TbNi4B (P6/mmm)

The starting structure is Materials Project mp-12964.

VASP relaxed the atoms and the lattice in PBE, with PBE PAW potentials (B, Ni_pv, Tb_3), a 520 eV cutoff, Gaussian smearing of 0.1 eV and 6×6×4 k-points along the computed cell's own vectors. The spins are collinear and spin–orbit coupling is left out, so no moment has an orbital part. An atom's moment is the part within a sphere round it, so the atoms' moments needn't add up to the cell's.

Computing times, on virtual CPUs of a shared server
Method | k-points | Work | Runs | Total CPU time
PBE (VASP) | 6×6×4 | 1 cell of 12 atoms, relaxed | 6 | 9.6 h
A total includes any relaxation, mostly from another method's geometry, and further runs for band edges, spin states, other properties or references, whose cells and meshes can differ.

The 4f electrons of Tb are frozen in the core, as in Tb³⁺, so no computed moment includes theirs. By Hund's rules the free ion has 9 μB, from spin and orbit together, and a crystal's field can lower that. The PBE formation energy is against the pure elements, each relaxed by the same method, and has no fitted corrections. In a test on known compounds, such values lay typically 0.05 eV per atom from measured enthalpies, and over 0.18 in one case of ten. It doesn't show whether the crystal is stable against other compounds.

The crystal is hexagonal (P6/mmm). Its 12-atom cell in POSCAR format:
TbNi4B
1.0
4.9702 0 0
-2.4851 4.3043 0
0 0 6.948
B Ni Tb
2 8 2
Direct
0.6667 0.3333 0.5
0.3333 0.6667 0.5
0.3333 0.6667 0
0.6667 0.3333 0
0.5 0 0.2921
0.5 0.5 0.2921
0 0.5 0.2921
0.5 0 0.7079
0.5 0.5 0.7079
0 0.5 0.7079
0 0 0.5
0 0 0

Spin moments in μB, without the 4f electrons of Tb, in the same order of atoms:
PBE: 0.00 0.00 0.00 0.00 0.00 0.00 0.00 0.00 0.00 0.00 0.00 0.00

Property | Method and value
Net spin moment of the 12-atom cell, without the 4f electrons of Tb | PBE gives 0.00 μB
Formation energy | PBE gives −0.492 eV/atom
Volume | PBE gives 12.39 Å³ per atom

In PBE the state given has no atom with a moment of 0.1 μB or more, and no gap or one of under 0.1 eV. Its spins started with sizes of 1.5 μB on Ni. The crystal was first relaxed from a start with parallel spins, and two other patterns of signs were then tried at that geometry. Both ended with much the same moments as the first. An order that wasn't tried may lie lower. The relaxation kept the symmetry of the atoms and their starting spins. Any distortions of under 0.02 Å were then averaged out.

The measured lattice constant a is 4.992 Å at 300 K (Alleno et al., 2013), while PBE gives 4.970 Å. The measured lattice constant c is 6.945 Å at 300 K (Alleno et al., 2013), while PBE gives 6.948 Å. The measured ordered moment of Tb is 5.7 μB at 2 K (Alleno et al., 2013; it includes the orbital moment). The measured saturation moment per atom is 0.9833 μB (quoted by Alleno et al., 2013; it includes the orbital moment).